Crystal record: LaFe2Zn2C (P4/mmm)

LaFe2Zn2C was built from LaRu2Zn2C (P4/mmm) by replacing Ru by Fe.

Our DFT code relaxed the cell in r2SCAN, with our DFT code's soft PAW datasets, plane waves to 500 eV, Gaussian smearing of 0.1 eV. A copy was also relaxed with the hybrid HSE12 (our DFT code), PBEsol (our DFT code) and the machine-learned potential PET-OMat-S.

Computing times, on virtual CPUs of a shared AMD EPYC server
Method | k-points | One run
r2SCAN (our DFT code) | 10×10×7 | 94 s on 1 CPU
PBEsol (our DFT code) | 10×10×7 | 55 s on 1 CPU
r2SCAN+SOC (VASP) | 10×10×7 | not given
r2SCAN+rVV10 (our DFT code) | 10×10×7 | 61 s on 1 CPU
mBEEF (VASP) | 10×10×7 | not given
HSE12 (our DFT code) | 8×8×6 | 71 s on 8 CPUs
PET-OMat-S | n/a | under 1 s on 1 CPU
PBEsol+DMFT (w2dynamics) | 12×12×8 | not given
One run is the wall time to compute the 6-atom cell from scratch, at fixed geometry with those k-points, plus any analysis of its bands, orbitals and charges, which differs between methods. DMFT's k-points and times are for primitive cells, which can have fewer atoms, and one run covers its bands and all the iterations of its loop.

r2SCAN tends to overstate a metal's moments. The formation energy's elemental references include diamond-cubic C. HSE12 tends to make a metal's bands too wide and its moments too large, so a GGA is often nearer to measurement. HSE12 is a refit of the screened hybrid HSE06, with more exact exchange. The density of states is a broadened average over interpolated bands, and can be 20% or more from the value at the Fermi level itself. The spins were started parallel, and another order may lie lower. A review of the runs doubts the density of states and spin moment per atom from r2SCAN (our DFT code) and r2SCAN+rVV10 (our DFT code), as the run may have ended in a false, metastable or unconverged electronic or spin state.

The crystal is tetragonal (P4/mmm). Its primitive cell in POSCAR format:
LaFe2Zn2C
1.0
3.9831 0 0
0 3.9831 0
0 0 5.7512
C Zn Fe La
1 2 2 1
Direct
0 0 0.5
0.5 0.5 0.2306
0.5 0.5 0.7694
0 0.5 0.5
0.5 0 0.5
0 0 0

Property | r2SCAN | HSE12 | PBEsol | PET-OMat-S
Formation energy (eV/atom) | −0.093 | n/a | −0.185 | −0.158
Spin moment per atom (μB) | 0.68 | 0.99 | 0.04 | n/a
Volume per atom (Å³) | 15.21 | n/a | 13.84 | 14.61
Density of states at E_F (states/eV per atom) | 0.61 | 0.32 | 0.76 | n/a
Highest phonon at Γ (cm⁻¹) | n/a | n/a | 533 | 489

It has no band gap in r2SCAN, and the states at the Fermi level are mainly Fe d and La d. It has none in HSE12 either. The hybrid HSE06 in our DFT code has no result, as its electronic state failed the program's own checks. Dynamical mean-field theory (PBEsol+DMFT in w2dynamics; U = 6.6 eV and J = 0.82 eV on Fe d; no 4f states) describes the paramagnet at 600 K. Such results depend on U and J. The paramagnet is a Fermi liquid. It has a mass enhancement of 1.8 and unscreened d moments of up to 0.8 μB.

At 0 K, r2SCAN finds it unstable against strain, though PBEsol finds no imaginary vibration at the zone centre.